Ca4Cu6AlInSn8 (I-42m)

Ca4Cu6AlInSn8 was built from Ca2Cu3AlGe4 (P-4m2) by replacing Ge by Sn, then replacing 50% of the Al by In in an ordered pattern.

The geometry is from r2SCAN (VASP, 500 eV cutoff) under symmetry constraints. Values from PBEsol (GPAW), the machine-learned potential PET-OMat-S and SG4 (VASP) follow a separate relaxation.

Computing times, on virtual CPUs of a shared Intel Xeon server
Method | k-points | One run
r2SCAN (VASP) | 5×5×5 | not given
r2SCAN (GPAW) | 5×5×5 | 1.7 h on 8 CPUs
PBEsol (GPAW) | 5×5×5 | 11 min on 8 CPUs
SG4 (VASP) | 5×5×5 | not given
PET-OMat-S | n/a | under 1 s on 1 CPU
One run is the wall time to compute the 20-atom cell from scratch, at fixed geometry with those k-points, plus any analysis of its bands, orbitals and charges, which differs between methods.

SG4 is a GGA for solids, built on the semiclassical atom's expansion to fourth order. The density of states is a broadened average over interpolated bands, and can be 20% or more from the value at the Fermi level itself.

The crystal is tetragonal (I-42m). Its primitive cell in extended XYZ format, in Å:
20
Lattice="-4.357 4.357 0 -4.357 -4.357 0 4.357 0 11.6153" pbc="T T T"
In -2.178 -2.178 0
Al -2.178 2.178 0
Ca -4.315 -2.178 3.013
Ca -4.399 2.178 3.013
Ca 2.178 -0.042 8.602
Ca -2.178 0.042 8.602
Cu 0 0 0
Cu -4.357 0 0
Cu 0.022 2.178 7.386
Cu -0.022 -2.178 7.386
Cu -6.535 -0.022 4.229
Cu -2.178 0.022 4.229
Sn -2.178 -2.178 5.791
Sn -2.178 2.178 5.824
Sn 0 0 5.808
Sn -4.357 0 5.808
Sn 0.084 2.178 9.914
Sn -0.084 -2.178 9.914
Sn -6.535 -0.084 1.701
Sn -2.178 0.084 1.701

Method | Formation energy (eV/atom) | Volume per atom (Å³) | Density of states within 0.4 eV of E_F (states/eV per atom)
r2SCAN | −0.327 | 22.05 | 0.25
PBEsol | −0.338 | 21.52 | 0.27
PET-OMat-S | −0.291 | 22.56 | n/a
SG4 | −0.351 | 21.56 | 0.27

It has no band gap in r2SCAN, and the states at the Fermi level are mainly Sn p and Cu d.

At 0 K, PET-OMat-S finds a vibration that is very soft or unstable.